Crystal record: Mg2Cd2S3Se (C2)

This crystal was derived from Mg2Cd2S3Se (Amm2; itself made from CdS by substitution) by rearranging the S and Se atoms into a pattern of space group C2.

The geometry is from HSE06 (VASP, 450 eV cutoff) under symmetry constraints. Values from r2SCAN (VASP) and the machine-learned potential PET-OMat-S follow a separate relaxation.

Computing times, on virtual CPUs of a shared Intel Xeon server
Method | k-points | One run
HSE06 (VASP) | 2×2×2 | 6.4 min on 4 CPUs
r2SCAN (VASP) | 5×5×5 | 3.7 min on 8 CPUs
SCAN+rVV10 (VASP) | 5×5×5 | 9.1 min on 4 CPUs
MN12-SX (VASP) | 2×2×2 | 5.2 min on 8 CPUs
PET-OMat-S | n/a | under 1 s on 1 CPU
One run is the wall time to compute the 16-atom cell from scratch, at fixed geometry with those k-points, plus any analysis of its bands, orbitals and charges, which differs between methods. Semilocal runs correct the energies, forces and stresses of HSE06 (VASP) for a coarse k-mesh, and a single run's time leaves them out.

The formation energy's elemental references include the S8 molecule. The HSE06 k-mesh is coarse, which can put its gap about 0.05 eV off.

The crystal is monoclinic (C2). Its primitive cell in POSCAR format:
Mg2Cd2S3Se
1.0
-4.1402 4.1402 -5.8171
4.1347 4.1371 -5.8154
4.1378 -4.1378 -5.8137
Mg S Se Cd
4 6 2 4
Direct
0.4914 0.9994 0.0077
0.0115 0.4755 0.0198
0.5032 0.4921 0.5116
0.0077 0.9994 0.5081
0.3722 0.7408 0.6304
0.8706 0.2418 0.6301
0.3735 0.2412 0.1306
0.8837 0.2412 0.1433
0.3855 0.7408 0.144
0.386 0.2418 0.6432
0.8702 0.743 0.1287
0.8852 0.743 0.6435
0.0068 0.996 0.0093
0.5026 0.4932 0.011
0.4957 0.996 0.51
0.0088 0.4809 0.5171

Band gap (eV): HSE06 gives 2.80, r2SCAN gives 2.30
Formation energy (eV/atom): HSE06 gives −1.123, r2SCAN gives −1.190, PET-OMat-S gives −1.002
Volume per atom (Å³): HSE06 gives 24.89, r2SCAN gives 24.80, PET-OMat-S gives 25.48
Bulk modulus (GPa): PET-OMat-S gives 51
Harmonic-mean electron mass (m_e): r2SCAN gives 0.215

In HSE06 the gap is direct in this ordered cell; the valence edge is mainly Se p and S p; the conduction edge is mainly Cd s and S s.

At 0 K, PET-OMat-S finds no imaginary vibration at the zone centre.